Relaxed structures: TiIrO4

The outermost plane of O on both faces of a (100) film of TiIrO4 was replaced by S or Se. The film has 18 atoms in its cell. They relaxed, at the in-plane lattice that an earlier step gave it.

A (100) film of TiIrO4, about 10 Å thick ({110} on the underlying tetragonal axes), relaxed in LDA:
18
Lattice="3.037 0 0 0 6.3827 0 0 0 21.806" pbc="T T F"
O 1.518 3.191 6.55
Ti 0 3.191 7.57
O 0 1.206 7.672
O 0 5.177 7.672
Ir 1.518 0 7.773
O 1.518 3.191 8.986
O 1.518 0 9.672
Ti 0 0 10.903
O 0 1.951 10.903
Ir 1.518 3.191 10.903
O 0 4.432 10.903
O 1.518 0 12.134
O 1.518 3.191 12.82
Ir 1.518 0 14.033
O 0 1.206 14.134
O 0 5.177 14.134
Ti 0 3.191 14.236
O 1.518 3.191 15.256

A (100) film of TiIrO4, about 10 Å thick ({110} on the underlying tetragonal axes), with S for the outermost O, relaxed in LDA:
18
Lattice="3.037 0 0 0 6.3827 0 0 0 21.7059" pbc="T T F"
S 1.518 3.191 5.851
Ir 1.518 0 7.725
O 0 1.215 7.669
Ti 0 3.191 7.689
O 0 5.167 7.669
O 1.518 3.191 8.882
O 1.518 0 9.63
Ti 0 0 10.853
O 0 1.946 10.853
Ir 1.518 3.191 10.853
O 0 4.437 10.853
O 1.518 0 12.076
O 1.518 3.191 12.824
Ir 1.518 0 13.981
O 0 1.215 14.036
Ti 0 3.191 14.017
O 0 5.167 14.036
S 1.518 3.191 15.855

A (100) film of TiIrO4, about 10 Å thick ({110} on the underlying tetragonal axes), with Se for the outermost O, relaxed in LDA:
18
Lattice="3.037 0 0 0 6.3827 0 0 0 21.7059" pbc="T T F"
Se 1.518 3.191 5.662
Ir 1.518 0 7.712
O 0 1.231 7.671
Ti 0 3.191 7.737
O 0 5.152 7.671
O 1.518 3.191 8.873
O 1.518 0 9.628
Ti 0 0 10.853
O 0 1.946 10.853
Ir 1.518 3.191 10.853
O 0 4.437 10.853
O 1.518 0 12.078
O 1.518 3.191 12.833
Ir 1.518 0 13.994
O 0 1.231 14.035
Ti 0 3.191 13.969
O 0 5.152 14.035
Se 1.518 3.191 16.044
